Relaxed structures: MgSnO3

Biaxial strain was applied to MgSnO3 in the (0001) plane. Positive strain is tensile. The atoms and the rest of the lattice relaxed, so that the only stress is the imposed one.

MgSnO3 (R-3), -0.5% biaxial strain in the (0001) plane, relaxed in PBEsol (VASP):
{"group": "R-3", "cell": {"a": 5.253, "c": 14.152}, "sites": [["Mg", "6c", 0, 0, 0.3561], ["O", "18f", 0.0041, 0.3019, 0.7507], ["Sn", "6c", 0, 0, 0.1472]]}

MgSnO3 (R-3), -1% biaxial strain in the (0001) plane, relaxed in PBEsol (VASP):
{"group": "R-3", "cell": {"a": 5.226, "c": 14.204}, "sites": [["Mg", "6c", 0, 0, 0.3556], ["O", "18f", 0.0035, 0.7017, 0.7507], ["Sn", "6c", 0, 0, 0.1473]]}

MgSnO3 (R-3), -1.5% biaxial strain in the (0001) plane, relaxed in PBEsol (VASP):
{"group": "R-3", "cell": {"a": 5.2, "c": 14.259}, "sites": [["Mg", "6c", 0, 0, 0.355], ["O", "18f", 0.0029, 0.7012, 0.7507], ["Sn", "6c", 0, 0, 0.1475]]}

MgSnO3 (R-3), -1.5% biaxial strain in the (0001) plane, other dimensions held, relaxed in PBEsol (VASP):
{"group": "R-3", "cell": {"a": 5.2, "c": 14.1}, "sites": [["Mg", "6c", 0, 0, 0.3554], ["O", "18f", 0.0025, 0.7013, 0.7504], ["Sn", "6c", 0, 0, 0.1469]]}
